Relaxed structures: Sc3Se2S2

In Sc3Se2S2, a fraction x of the Sc atoms was replaced by Lu. Every composition used one cell of 14 atoms with 6 of these sites, and the atoms and the lattice relaxed.

Sc3Se2S2 (P-1), relaxed in r2SCAN (VASP):
{"group": "P-1", "cell": {"a": 3.73, "b": 6.455, "c": 6.581, "alpha": 80.94, "beta": 89.99, "gamma": 73.21}, "sites": [["S", "2i", 0.3726, 0.2548, 0.1113], ["Sc", "1a", 0, 0, 0], ["Sc", "2i", 0.2448, 0.5103, 0.7497], ["Se", "2i", 0.1234, 0.7534, 0.3738]]}

Sc3Se2S2 (P-1), relaxed in PBEsol (VASP):
{"group": "P-1", "cell": {"a": 3.674, "b": 6.36, "c": 6.471, "alpha": 81.14, "beta": 89.99, "gamma": 73.22}, "sites": [["S", "2i", 0.3734, 0.2533, 0.1155], ["Sc", "1a", 0, 0, 0], ["Sc", "2i", 0.247, 0.5058, 0.751], ["Se", "2i", 0.1202, 0.76, 0.3781]]}

LuSc5Se4S4 (P-1), relaxed in PBEsol (VASP):
{"group": "P-1", "cell": {"a": 6.433, "b": 7.394, "c": 7.459, "alpha": 60.3, "beta": 74.28, "gamma": 73.31}, "sites": [["Lu", "1a", 0, 0, 0], ["S", "2i", 0.2566, 0.624, 0.117], ["S", "2i", 0.2586, 0.1313, 0.1148], ["Sc", "1c", 0, 0.5, 0], ["Sc", "2i", 0.494, 0.7503, 0.2508], ["Sc", "2i", 0.4983, 0.252, 0.2482], ["Se", "2i", 0.2401, 0.6281, 0.6221], ["Se", "2i", 0.2456, 0.1316, 0.6159]]}

Lu3Sc3Se4S4 (P-1), relaxed in PBEsol (VASP):
{"group": "P-1", "cell": {"a": 6.473, "b": 7.502, "c": 7.591, "alpha": 60.41, "beta": 74.0, "gamma": 73.18}, "sites": [["Lu", "1a", 0, 0, 0], ["Lu", "2i", 0.4963, 0.2519, 0.2495], ["S", "2i", 0.2506, 0.6273, 0.1186], ["S", "2i", 0.2574, 0.1313, 0.11], ["Sc", "1c", 0, 0.5, 0], ["Sc", "2i", 0.4907, 0.7507, 0.2506], ["Se", "2i", 0.239, 0.622, 0.623], ["Se", "2i", 0.2413, 0.1359, 0.6219]]}

Lu5ScSe4S4 (P1), relaxed in PBEsol (VASP):
14
Lattice="6.2715 1.896 0.0268 -0.0002 7.5847 -0.0008 -1.0721 3.7917 6.57" pbc="T T T"
Lu 0.026 3.798 0.008
S 4.543 7.584 0.734
S 4.567 3.793 0.772
Lu 2.903 5.687 1.658
Lu 2.908 9.484 1.665
Se 1.098 3.793 2.533
Se 1.081 7.586 2.49
Se 4.075 5.64 4.112
Se 4.08 9.526 4.126
Lu 2.297 7.583 4.932
Sc 2.283 3.791 4.951
S 0.662 5.67 5.809
S 0.664 9.498 5.804
Lu -1.062 3.786 6.55

Lu3Se2S2 (P-1), relaxed in r2SCAN (VASP):
{"group": "P-1", "cell": {"a": 3.867, "b": 6.65, "c": 6.819, "alpha": 99.03, "beta": 90.02, "gamma": 106.9}, "sites": [["Lu", "1a", 0, 0, 0], ["Lu", "2i", 0.2423, 0.487, 0.7485], ["S", "2i", 0.3729, 0.7451, 0.1099], ["Se", "2i", 0.124, 0.2461, 0.3731]]}

Lu3Se2S2 (P-1), relaxed in PBEsol (VASP):
{"group": "P-1", "cell": {"a": 3.815, "b": 6.565, "c": 6.711, "alpha": 98.78, "beta": 90.02, "gamma": 106.89}, "sites": [["Lu", "1a", 0, 0, 0], ["Lu", "2i", 0.2459, 0.4923, 0.7495], ["S", "2i", 0.3732, 0.7462, 0.1139], ["Se", "2i", 0.1202, 0.2396, 0.3774]]}
